Crystal record: MgFeGaO4 (Ccc2)

The starting structure is that of CaAlBO4 (Ccc2), with Al replaced by Fe, B replaced by Ga, and Ca replaced by Mg.

Method
VASP relaxed the atoms and the lattice in PBE+U, with PBE PAW potentials (O, Mg, Fe_pv, Ga_d), a 520 eV cutoff, Gaussian smearing of 0.05 eV, U = 5.3 eV on Fe d and 3×3×4 k-points along the computed cell's own vectors. r2SCAN was run once at that geometry, with no U, from the same starting spins. The spins are collinear and spin–orbit coupling is left out, so no moment has an orbital part. An atom's moment is the part within a sphere round it, so the atoms' moments needn't add up to the cell's. In a test, such moments on V to Ni lay typically 0.2 to 0.4 μB from measured ordered moments. In a test, a search of spin orders like the one below ended with antiparallel spins for three in four known antiferromagnets, and with parallel ones for seven in eight ferromagnets.

Computing times, on virtual CPUs of a shared Intel Xeon server
Method | k-points | Work | Runs | Total CPU time
PBE+U (VASP) | 3×3×4 | 1 cell of 28 atoms, relaxed | 27 | 11 h
r2SCAN (VASP) | 3×3×4 | 1 cell of 28 atoms, fixed geometry | 1 | 50 min
A total includes any relaxation, mostly from another method's geometry, and further runs for band edges, spin states, other properties or references, whose cells and meshes can differ.

The atoms moved far, or the cell changed much in shape, as it relaxed. So its bonds may not be those of the starting structure. The PBE+U formation energy is against the pure elements, each relaxed by the same method but with no U on Fe. It includes the fitted corrections of Wang et al. (2021) that the Materials Project uses: −0.687 eV for each O and −2.256 eV for each Fe. In a test on known compounds, such values lay typically 0.05 eV per atom from measured enthalpies, and over 0.18 in one case of ten. It doesn't show whether the crystal is stable against other compounds.

Results
Property | Method and value
Net spin moment of the 28-atom cell | PBE+U gives 0.00 μB, r2SCAN gives 0.00 μB
Formation energy | PBE+U gives −2.147 eV/atom
Volume | PBE+U gives 13.51 Å³ per atom

In PBE+U the state given has antiparallel spins that cancel, and a gap at the computed k-points. Its spins started with sizes of 5 μB on Fe. The crystal was first relaxed from a start with parallel spins, and two other patterns of signs were then tried at that geometry. The lower lay 5 meV per atom of Fe below the first state, so it was relaxed in its turn and is the one given. The first had parallel spins, with a net moment of 20.00 μB for this cell. So small a difference leaves the true order open. The relaxation kept the symmetry of the atoms and their starting spins. Any distortions of under 0.02 Å were then averaged out.

Structure
The crystal is orthorhombic (Ccc2). Its 28-atom cell in extended XYZ format, in Å:
28
Lattice="4.2822 -8.1374 0 4.2822 8.1374 0 0 0 5.4266" pbc="T T T"
O 5.4 2.552 1.545
O 4.913 4.364 5.013
O 6.119 1.867 4.051
O 2.446 -1.867 4.051
O 6.119 -1.867 1.338
O 2.446 1.867 1.338
O 3.652 4.364 2.3
O 0.815 1.011 3.711
O 5.4 -2.552 4.259
O 3.652 -4.364 5.013
O 7.75 -1.011 3.711
O 4.913 -4.364 2.3
O 0.815 -1.011 0.998
O 3.165 -2.552 1.545
O 3.165 2.552 4.259
O 7.75 1.011 0.998
Mg 1.12 0.904 0.279
Mg 1.12 -0.904 2.992
Mg 7.445 -0.904 0.279
Mg 7.445 0.904 2.992
Fe 4.813 -3.155 0.687
Fe 3.751 3.155 0.687
Fe 4.813 3.155 3.401
Fe 3.751 -3.155 3.401
Ga 6.778 -2.436 2.98
Ga 1.787 -2.436 0.267
Ga 6.778 2.436 0.267
Ga 1.787 2.436 2.98

Spin moments in μB, in the same order of atoms:
PBE+U: −0.20 −0.17 −0.11 0.11 0.11 −0.11 −0.17 0.00 0.20 0.17 0.00 0.17 0.00 0.20 −0.20 0.00 0.00 0.00 0.00 0.00 4.26 −4.26 −4.26 4.26 0.01 0.01 −0.01 −0.01
r2SCAN: −0.26 −0.22 −0.14 0.14 0.14 −0.14 −0.22 −0.01 0.26 0.22 0.01 0.22 0.01 0.26 −0.26 −0.01 0.00 0.00 0.00 0.00 4.08 −4.08 −4.08 4.08 0.00 0.00 0.00 0.00